Computed properties of NdCuO3 (Pm-3m)

This crystal was derived from LaCuO3 (Pm-3m) by replacing La by Nd.

VASP relaxed the cell in PBEsol, with PBE PAW potentials (O, Cu, Nd), a 520 eV cutoff, Gaussian smearing of 0.1 eV. That geometry also served for PBEsol+SOC (VASP). A copy was also relaxed with the machine-learned potential SevenNet-0.

Computing times, on virtual CPUs of a shared AMD EPYC server
Method | k-points | One run
PBEsol (VASP) | 10×10×10 | not given
PBEsol+SOC (VASP) | 10×10×10 | not given
SevenNet-0 | n/a | under 1 s on 1 CPU
PBEsol+DMFT (w2dynamics) | 18×18×18 | 7.2 min on 8 CPUs
One run is the wall time to compute the 5-atom cell from scratch, at fixed geometry with those k-points, plus any analysis of its bands, orbitals and charges, which differs between methods. DMFT's k-points and times are for primitive cells, which can have fewer atoms, and one run covers its bands and all the iterations of its loop.

A machine-learned potential finds that this structure, once disturbed, distorts and gains at least 64 meV per atom. PBEsol often misses the gap of magnetic compounds like this one. PBEsol: Without U the 4f levels lie too near the Fermi level. PBEsol+SOC: Without U the 4f levels lie too near the Fermi level; the spins' axis needn't be the easy one; such a functional's orbital moments tend to be too small, by 30 to 50% in metallic Fe and Co and several times over in CoO; the orbital moments and any gap depend on which of an open shell's states the run finds, which needn't be the lowest. The spins were started parallel, and another order may lie lower.

Property | Method and value
Formation energy (eV/atom) | PBEsol gives −1.969, SevenNet-0 gives −1.925
Spin moment per atom (μB) | PBEsol gives 0.57, PBEsol+SOC gives 0.56
Volume per atom (Å³) | PBEsol gives 10.74, SevenNet-0 gives 11.27
Bulk modulus (GPa) | SevenNet-0 gives 190

It has no band gap in PBEsol, and the states at the Fermi level are mainly Nd f. All-electron PBEsol in the program Elk has no result, as it failed a test of convergence. Dynamical mean-field theory (PBEsol+DMFT in w2dynamics; U = 9.4 eV and J = 0.98 eV on Cu d; a static U of 8 eV on O p; no 4f states) describes the paramagnet at 600 K. Such results depend on U and J, and some true Mott insulators stay metals. The paramagnet is a Fermi liquid. It has a mass enhancement of 1.3 and no large unscreened d moment.

At 0 K, SevenNet-0 finds it unstable, with imaginary vibration at the zone centre (down to 58i cm⁻¹).

The crystal is cubic (Pm-3m). Its primitive cell in POSCAR format:
NdCuO3
1.0
3.7722 0 0
0 3.7722 0
0 0 3.7722
O Cu Nd
3 1 1
Direct
0.5 0 0
0 0.5 0
0 0 0.5
0 0 0
0.5 0.5 0.5